Relaxed structures: NiPt

The amount of Ag in NiPt was varied, by putting it in place of one Ni atom in cells of 32, 16 and 8 atoms. In each cell the atoms and the lattice relaxed.

NiPt (P4/mmm), spin-polarized, relaxed in TPSS (VASP):
{"group": "P4/mmm", "cell": {"a": 2.704, "c": 3.576}, "sites": [["Ni", "1a", 0, 0, 0], ["Pt", "1d", 0.5, 0.5, 0.5]]}

Ag substituting for Ni in NiPt (P4/mmm), 6.25% Ag, spin-polarized, relaxed in r2SCAN (our DFT code):
{"group": "I4/mmm", "cell": {"a": 7.686, "c": 14.434}, "sites": [["Ag", "2a", 0, 0, 0], ["Ni", "2b", 0, 0, 0.5], ["Ni", "4c", 0, 0.5, 0], ["Ni", "4d", 0, 0.5, 0.25], ["Ni", "4e", 0, 0, 0.2498], ["Ni", "8f", 0.25, 0.25, 0.25], ["Ni", "8h", 0.2466, 0.2466, 0.5], ["Pt", "16n", 0, 0.2491, 0.3752], ["Pt", "16n", 0, 0.2547, 0.1295]]}

Ag substituting for Ni in NiPt (P4/mmm), 6.25% Ag, spin-polarized, relaxed in PBEsol (our DFT code):
{"group": "I4/mmm", "cell": {"a": 7.615, "c": 14.385}, "sites": [["Ag", "2a", 0, 0, 0], ["Ni", "2b", 0, 0, 0.5], ["Ni", "4c", 0, 0.5, 0], ["Ni", "4d", 0, 0.5, 0.25], ["Ni", "4e", 0, 0, 0.25], ["Ni", "8f", 0.25, 0.25, 0.25], ["Ni", "8h", 0.2469, 0.2469, 0.5], ["Pt", "16n", 0, 0.2491, 0.3749], ["Pt", "16n", 0, 0.2544, 0.1289]]}

Ag substituting for Ni in NiPt (P4/mmm), 12.5% Ag, spin-polarized, relaxed in r2SCAN (our DFT code):
{"group": "I4/mmm", "cell": {"a": 7.717, "c": 7.264}, "sites": [["Ag", "2a", 0, 0, 0], ["Ni", "2b", 0, 0, 0.5], ["Ni", "4c", 0, 0.5, 0], ["Ni", "8h", 0.2487, 0.2487, 0], ["Pt", "16n", 0, 0.2536, 0.2611]]}

Ag substituting for Ni in NiPt (P4/mmm), 12.5% Ag, spin-polarized, relaxed in PBEsol (our DFT code):
{"group": "I4/mmm", "cell": {"a": 7.629, "c": 7.268}, "sites": [["Ag", "2a", 0, 0, 0], ["Ni", "2b", 0, 0, 0.5], ["Ni", "4c", 0, 0.5, 0], ["Ni", "8h", 0.2484, 0.2484, 0], ["Pt", "16n", 0, 0.2533, 0.2608]]}

Ag substituting for Ni in NiPt (P4/mmm), 25% Ag, spin-polarized, relaxed in r2SCAN (our DFT code):
{"group": "I4/mmm", "cell": {"a": 5.457, "c": 7.486}, "sites": [["Ag", "2a", 0, 0, 0], ["Ni", "2b", 0, 0, 0.5], ["Ni", "4c", 0, 0.5, 0], ["Pt", "8f", 0.25, 0.25, 0.25]]}

Ag substituting for Ni in NiPt (P4/mmm), 25% Ag, spin-polarized, relaxed in PBEsol (our DFT code):
{"group": "I4/mmm", "cell": {"a": 5.409, "c": 7.451}, "sites": [["Ag", "2a", 0, 0, 0], ["Ni", "2b", 0, 0, 0.5], ["Ni", "4c", 0, 0.5, 0], ["Pt", "8f", 0.25, 0.25, 0.25]]}

Ag substituting for Ni in NiPt (P4/mmm), 25% Ag, spin-polarized, relaxed in TPSS (VASP):
{"group": "I4/mmm", "cell": {"a": 5.453, "c": 7.476}, "sites": [["Ag", "2a", 0, 0, 0], ["Ni", "2b", 0, 0, 0.5], ["Ni", "4c", 0, 0.5, 0], ["Pt", "8f", 0.25, 0.25, 0.25]]}

Ag substituting for Ni in NiPt (P4/mmm), 25% Ag, spin-polarized, relaxed in HSE06 (our DFT code):
{"group": "I4/mmm", "cell": {"a": 5.554, "c": 7.449}, "sites": [["Ag", "2a", 0, 0, 0], ["Ni", "2b", 0, 0, 0.5], ["Ni", "4c", 0, 0.5, 0], ["Pt", "8f", 0.25, 0.25, 0.25]]}
